Computed properties of Ti6Si2C (P-62m)

This crystal was built from Ti2Si (P-62m) by replacing 33.3% of the Si by C in an ordered pattern.

How was it computed?
The geometry is from r2SCAN (VASP, 520 eV cutoff) under symmetry constraints. Single-point runs followed with the hybrid HSE06 (VASP). Values from PBEsol (ABINIT) and the machine-learned potential MACE-MPA-0 follow a separate relaxation.

Computing times, on virtual CPUs of a shared Intel Xeon server
Method | k-points | One run
r2SCAN (VASP) | 5×5×9 | not given
r2SCAN (GPAW) | 5×5×9 | 6.5 min on 8 CPUs
PBEsol (ABINIT) | 5×5×9 | not given
MS-PBEl (VASP) | 5×5×9 | not given
revTPSS (VASP) | 5×5×9 | not given
HSE06 (VASP) | 6×6×10 | not given
MACE-MPA-0 | n/a | under 1 s on 1 CPU
One run is the wall time to compute the 9-atom cell from scratch, at fixed geometry with those k-points, plus any analysis of its bands, orbitals and charges, which differs between methods. HSE06 (VASP) takes its exact exchange from every second k-point along each axis.

The formation energy's elemental references include diamond-cubic C. HSE06 tends to make a metal's bands too wide and its moments too large, so a GGA is often nearer to measurement. The density of states is a broadened average over interpolated bands, and can be 20% or more from the value at the Fermi level itself.

Where are the atoms?
Hexagonal, P-62m (No. 189), with a = 6.716 Å, c = 3.256 Å
C 1a (0, 0, 0)
Si 2d (1/3, 2/3, 1/2)
Ti 3f (0, 0.3984, 0), 3g (0, 0.7631, 1/2)

What does the calculation predict?
Formation energy (eV/atom): r2SCAN gives −0.713, PBEsol gives −0.715, MACE-MPA-0 gives −0.633
Volume per atom (Å³): r2SCAN gives 14.13, PBEsol gives 13.84, MACE-MPA-0 gives 14.07
Bulk modulus (GPa): MACE-MPA-0 gives 142
Density of states within 0.4 eV of E_F (states/eV per atom): r2SCAN gives 0.47, HSE06 gives 0.30, PBEsol gives 0.54

It has no band gap in r2SCAN, and the states at the Fermi level are mainly Ti d. It has none in HSE06 either.

What is known of its stability?
At 0 K, MACE-MPA-0 finds no imaginary vibration in a supercell of 18 atoms. Its r2SCAN energy of mixing from Ti2Si and Ti2C in the P-62m structure is −75 meV/atom.